Crystal record: HfTi2Ni3Sn3 (Imm2)

HfTi2Ni3Sn3 was modelled from HfZr2Ni3Sn3 (Imm2; itself made from ZrNiSn by substitution) by replacing Zr by Ti.

Structure relaxed by PBE in the program VASP. Relaxed separately: the machine-learned potential SevenNet-0.

Computing times, on virtual CPUs of a shared server
Method | k-points | One run
PBE (VASP) | 6×6×6 | 3.3 min on 2 CPUs
r2SCAN+rVV10 (VASP) | 6×6×6 | 7.4 min on 8 CPUs
SevenNet-0 | n/a | under 1 s on 1 CPU
One run is the wall time to compute the 9-atom cell from scratch, at fixed geometry with those k-points, plus any analysis of its bands, orbitals and charges, which differs between methods.

The properties listed below are for a state with no moment on Ni.

The crystal is orthorhombic (Imm2). Its primitive cell in JSON:
{"lattice_angstrom": [[-4.2488, 0.0, 0.0], [0.0, 0.0, -6.0136], [2.1244, -6.3691, -3.0068]], "species": ["Ni", "Ni", "Ni", "Ti", "Ti", "Sn", "Sn", "Sn", "Hf"], "fractional": [[0.5, 0.7442, 0.0], [0.1684, 0.0839, 0.3367], [0.8316, 0.4206, 0.6633], [0.6659, 0.335, 0.3319], [0.3341, 0.6669, 0.6681], [0.0, 0.4972, 0.0], [0.6696, 0.8324, 0.3391], [0.3304, 0.1715, 0.6609], [0.0, 0.9983, 0.0]]}

Property | PBE | SevenNet-0
Band gap (eV) | 0.41 | n/a
Formation energy (eV/atom) | −0.558 | −0.564
Volume per atom (Å³) | 18.08 | 18.08
Bulk modulus (GPa) | n/a | 132
Harmonic-mean hole mass (m_e) | 0.81 | n/a

In PBE the gap is indirect; the conduction edge is mainly Ni d and Ti d.

At 0 K, SevenNet-0 finds no imaginary vibration in a supercell of 36 atoms.